Computed properties of Mo2SiP (P-6m2)

This crystal was derived from Mo2AsP (P-6m2; itself made from TaP by substitution) by replacing As by Si.

We optimised the atoms and lattice with plane-wave PBEsol, keeping the symmetry. For comparison we relaxed it with the machine-learned potential PET-MAD-S 1.6.

Computing times, on virtual CPUs of a shared Intel Xeon (Granite Rapids) server
Method | k-points | One run
PBEsol | 13×13×6 | 25 s on 1 CPU
r2SCAN | 13×13×6 | 25 s on 1 CPU
PET-MAD-S 1.6 | n/a | under 1 s on 1 CPU
One run is the wall time to compute the 4-atom cell from scratch, at fixed geometry with those k-points, plus any analysis of its bands, orbitals and charges, which differs between methods.

The formation energy's elemental references include orthorhombic P. The plasma energy is the unscreened one, from the bands' slopes on the Fermi surface, which was sampled on a fine grid of its own, and not on the k-mesh. It is not the plasmon's energy, which is shifted by transitions between bands. Among metals that have been measured, Drude fits to optical data mostly come within 10% of such values for simple and noble metals. They are up to about 40% lower for transition metals and their compounds, and lower still for strongly correlated ones. The mean over directions is a root mean square. The resistivity is only the part that phonons cause in a perfect, ordered crystal, by the Boltzmann equation with harmonic phonons and no thermal expansion. In tests, half of 39 compounds measured 1.2 to 2 times PBEsol's, in part from their defects. A third measured more, carbides often several times as much, and a few somewhat less. The mean over directions is the inverse of the mean conductivity, and is near a polycrystal's value.

The crystal is hexagonal (P-6m2). Its primitive cell in fractional coordinates:
a, b, c = 3.16, 3.16, 6.626 Å; α, β, γ = 90°, 90°, 120°
P 0 0 0.5
Si 0 0 0
Mo 0.6667 0.3333 0.7413
Mo 0.6667 0.3333 0.2587

Method | Formation energy (eV/atom) | Volume per atom (Å³) | Resistivity from phonons at 300 K (mean over directions), in μΩ cm | Drude plasma energy (mean over directions), in eV
PBEsol | −0.582 | 14.33 | 16.9 | 4.30
PET-MAD-S 1.6 | −0.534 | 14.58 | n/a | n/a

It has no band gap in PBEsol, and the states at the Fermi level are mainly Mo d.

At 0 K, PBEsol finds no imaginary vibration in a supercell of 72 atoms.